Crystal record: Mg6IrZn (I4/mmm)

The starting structure is a calculated one from the Alexandria database (agm005823655).

We optimised the atoms and lattice with plane-wave r2SCAN in our DFT code, keeping the symmetry. For comparison we relaxed it with PBEsol (VASP), the machine-learned potential PET-OMat-S and the hybrid HSE06 (our DFT code).

Computing times, on virtual CPUs of a shared AMD EPYC server
Method | k-points | One run
r2SCAN (our DFT code) | 8×8×8 | 35 s on 1 CPU
r2SCAN (VASP) | 8×8×8 | not given
PBEsol (VASP) | 8×8×8 | not given
TM (VASP) | 8×8×8 | not given
SCAN (VASP) | 8×8×8 | not given
HSE06 (our DFT code) | 8×8×8 | 37 s on 8 CPUs
HSE12s (our DFT code) | 8×8×8 | 44 s on 8 CPUs
PET-OMat-S | n/a | under 1 s on 1 CPU
One run is the wall time to compute the 8-atom cell from scratch, at fixed geometry with those k-points, plus any analysis of its bands, orbitals and charges, which differs between methods.

HSE06 tends to make a metal's bands too wide and its moments too large, so a GGA is often nearer to measurement. The density of states is a broadened average over interpolated bands, and can be 20% or more from the value at the Fermi level itself. The k-mesh alone can make changes of about 3% in the density of states, so its trend here is hardly resolved.

Property | r2SCAN | PBEsol | PET-OMat-S | HSE06
Formation energy (eV/atom) | −0.157 | −0.125 | −0.143 | −0.159
Bulk modulus (GPa) | n/a | 57 | 47 | 57
Density of states within 0.4 eV of E_F (states/eV per atom) | 0.30 | 0.33 | n/a | 0.27
Shear modulus (GPa) | n/a | 29 | 22 | 32

At 0 K, PBEsol finds no imaginary vibration at the zone centre.

The crystal is tetragonal (I4/mmm). Its primitive cell in extended XYZ format, in Å:
8
Lattice="0 -4.5497 0 -4.5497 0 0 2.2749 2.2749 -7.2276" pbc="T T T"
Mg -2.275 -2.275 -3.717
Mg 0 0 -3.511
Mg -2.275 0 -5.721
Mg 0 -2.275 -1.507
Mg 0 -2.275 -5.721
Mg -2.275 0 -1.507
Zn -2.275 -2.275 0
Ir 0 0 0